Relaxed structures: LaCo2Ge2

The amount of Bi in LaCo2Ge2 was varied, by putting it in place of one Ge atom in cells of 25 and 10 atoms. In each cell the atoms and the lattice relaxed.

Bi substituting for Ge in LaCo2Ge2 (I4/mmm), 25% Bi, spin-polarized, relaxed in PBE (GPAW):
10
Lattice="-4.2822 4.2822 0 -4.2547 -4.2547 0 2.1273 2.1273 5.1402" pbc="T T T"
Ge -2.127 -2.127 1.343
Bi -2.141 2.141 1.413
Co -4.103 -2.154 2.644
Co -2.101 -0.152 2.644
Co -6.436 0.179 2.644
Co -4.434 2.182 2.644
Ge -4.268 0.014 3.57
Ge 0 0 3.765
La -2.127 -2.127 5.103
La -2.141 2.141 5.071

Bi substituting for Ge in LaCo2Ge2 (I4/mmm), 25% Bi, spin-polarized, relaxed in PBEsol (VASP):
10
Lattice="-4.2167 4.2167 0 -4.1828 -4.1828 0 2.0914 2.0914 5.0655" pbc="T T T"
Ge -2.091 -2.091 1.316
Bi -2.108 2.108 1.391
Co -4.033 -2.117 2.606
Co -2.066 -0.15 2.606
Co -6.334 0.184 2.606
Co -4.366 2.151 2.606
Ge -4.2 0.017 3.52
Ge 0 0 3.715
La -2.091 -2.091 5.034
La -2.108 2.108 4.994
